Relaxed structures: Ta3Sn

In Ta3Sn, every Ta atom was replaced by Ti, Mo or Hf. Each began in the structure of Ta3Sn, and the atoms and the lattice relaxed within its symmetry.

Ta3Sn (P4/mmm), relaxed in PBEsol (our DFT code):
{"group": "P4/mmm", "cell": {"a": 4.429, "c": 3.705}, "sites": [["Sn", "1c", 0.5, 0.5, 0], ["Ta", "1a", 0, 0, 0], ["Ta", "2e", 0, 0.5, 0.5]]}

Ta3Sn (P4/mmm), relaxed in AM05 (VASP):
{"group": "P4/mmm", "cell": {"a": 4.43, "c": 3.691}, "sites": [["Sn", "1c", 0.5, 0.5, 0], ["Ta", "1a", 0, 0, 0], ["Ta", "2e", 0, 0.5, 0.5]]}

Ta3Sn (P4/mmm), relaxed in N12 (VASP):
{"group": "P4/mmm", "cell": {"a": 4.385, "c": 3.79}, "sites": [["Sn", "1c", 0.5, 0.5, 0], ["Ta", "1a", 0, 0, 0], ["Ta", "2e", 0, 0.5, 0.5]]}

Ta3Sn (P4/mmm), relaxed in HSE06 (our DFT code):
{"group": "P4/mmm", "cell": {"a": 4.426, "c": 3.778}, "sites": [["Sn", "1c", 0.5, 0.5, 0], ["Ta", "1a", 0, 0, 0], ["Ta", "2e", 0, 0.5, 0.5]]}

Ti3Sn (P4/mmm), relaxed in PBEsol (our DFT code):
{"group": "P4/mmm", "cell": {"a": 4.12, "c": 4.099}, "sites": [["Sn", "1c", 0.5, 0.5, 0], ["Ti", "1a", 0, 0, 0], ["Ti", "2e", 0, 0.5, 0.5]]}

Ti3Sn (P4/mmm), relaxed in AM05 (VASP):
{"group": "P4/mmm", "cell": {"a": 4.122, "c": 4.083}, "sites": [["Sn", "1c", 0.5, 0.5, 0], ["Ti", "1a", 0, 0, 0], ["Ti", "2e", 0, 0.5, 0.5]]}

Ti3Sn (P4/mmm), relaxed in N12 (VASP):
{"group": "P4/mmm", "cell": {"a": 4.118, "c": 4.103}, "sites": [["Sn", "1c", 0.5, 0.5, 0], ["Ti", "1a", 0, 0, 0], ["Ti", "2e", 0, 0.5, 0.5]]}

Ti3Sn (P4/mmm), relaxed in r2SCAN (our DFT code):
{"group": "P4/mmm", "cell": {"a": 4.158, "c": 4.149}, "sites": [["Sn", "1c", 0.5, 0.5, 0], ["Ti", "1a", 0, 0, 0], ["Ti", "2e", 0, 0.5, 0.5]]}

Ti3Sn (started in P4/mmm), relaxed in HSE06 (our DFT code):
{"group": "Pm-3m", "cell": {"a": 4.146}, "sites": [["Sn", "1b", 0.5, 0.5, 0.5], ["Ti", "3d", 0, 0, 0.5]]}

Mo3Sn (P4/mmm), relaxed in AM05 (VASP):
{"group": "P4/mmm", "cell": {"a": 4.419, "c": 3.336}, "sites": [["Mo", "1a", 0, 0, 0], ["Mo", "2e", 0, 0.5, 0.5], ["Sn", "1c", 0.5, 0.5, 0]]}

Mo3Sn (P4/mmm), relaxed in N12 (VASP):
{"group": "P4/mmm", "cell": {"a": 4.439, "c": 3.344}, "sites": [["Mo", "1a", 0, 0, 0], ["Mo", "2e", 0, 0.5, 0.5], ["Sn", "1c", 0.5, 0.5, 0]]}

Mo3Sn (P4/mmm), relaxed in r2SCAN (our DFT code):
{"group": "P4/mmm", "cell": {"a": 4.446, "c": 3.371}, "sites": [["Mo", "1a", 0, 0, 0], ["Mo", "2e", 0, 0.5, 0.5], ["Sn", "1c", 0.5, 0.5, 0]]}

Mo3Sn (P4/mmm), relaxed in HSE06 (our DFT code):
{"group": "P4/mmm", "cell": {"a": 4.447, "c": 3.322}, "sites": [["Mo", "1a", 0, 0, 0], ["Mo", "2e", 0, 0.5, 0.5], ["Sn", "1c", 0.5, 0.5, 0]]}

Hf3Sn (started in Pm-3m), relaxed in AM05 (VASP):
{"group": "P4/mmm", "cell": {"a": 4.371, "c": 4.364}, "sites": [["Hf", "1a", 0, 0, 0], ["Hf", "2e", 0, 0.5, 0.5], ["Sn", "1c", 0.5, 0.5, 0]]}

Hf3Sn (started in Pm-3m), relaxed in N12 (VASP):
{"group": "P4/mmm", "cell": {"a": 4.378, "c": 4.372}, "sites": [["Hf", "1a", 0, 0, 0], ["Hf", "2e", 0, 0.5, 0.5], ["Sn", "1c", 0.5, 0.5, 0]]}

Mo3Sn (P4/mmm), held on the lattice of Ta3Sn, relaxed in PBEsol (our DFT code):
{"group": "P4/mmm", "cell": {"a": 4.429, "c": 3.705}, "sites": [["Mo", "1a", 0, 0, 0], ["Mo", "2e", 0, 0.5, 0.5], ["Sn", "1c", 0.5, 0.5, 0]]}

Mo3Sn (P4/mmm), held on the lattice of Ta3Sn, relaxed in AM05 (VASP):
{"group": "P4/mmm", "cell": {"a": 4.43, "c": 3.691}, "sites": [["Mo", "1a", 0, 0, 0], ["Mo", "2e", 0, 0.5, 0.5], ["Sn", "1c", 0.5, 0.5, 0]]}

Mo3Sn (P4/mmm), held on the lattice of Ta3Sn, relaxed in N12 (VASP):
{"group": "P4/mmm", "cell": {"a": 4.385, "c": 3.79}, "sites": [["Mo", "1a", 0, 0, 0], ["Mo", "2e", 0, 0.5, 0.5], ["Sn", "1c", 0.5, 0.5, 0]]}

Mo3Sn (P4/mmm), held on the lattice of Ta3Sn, relaxed in r2SCAN (our DFT code):
{"group": "P4/mmm", "cell": {"a": 4.436, "c": 3.767}, "sites": [["Mo", "1a", 0, 0, 0], ["Mo", "2e", 0, 0.5, 0.5], ["Sn", "1c", 0.5, 0.5, 0]]}

Mo3Sn (P4/mmm), held on the lattice of Ta3Sn, relaxed in HSE06 (our DFT code):
{"group": "P4/mmm", "cell": {"a": 4.426, "c": 3.779}, "sites": [["Mo", "1a", 0, 0, 0], ["Mo", "2e", 0, 0.5, 0.5], ["Sn", "1c", 0.5, 0.5, 0]]}
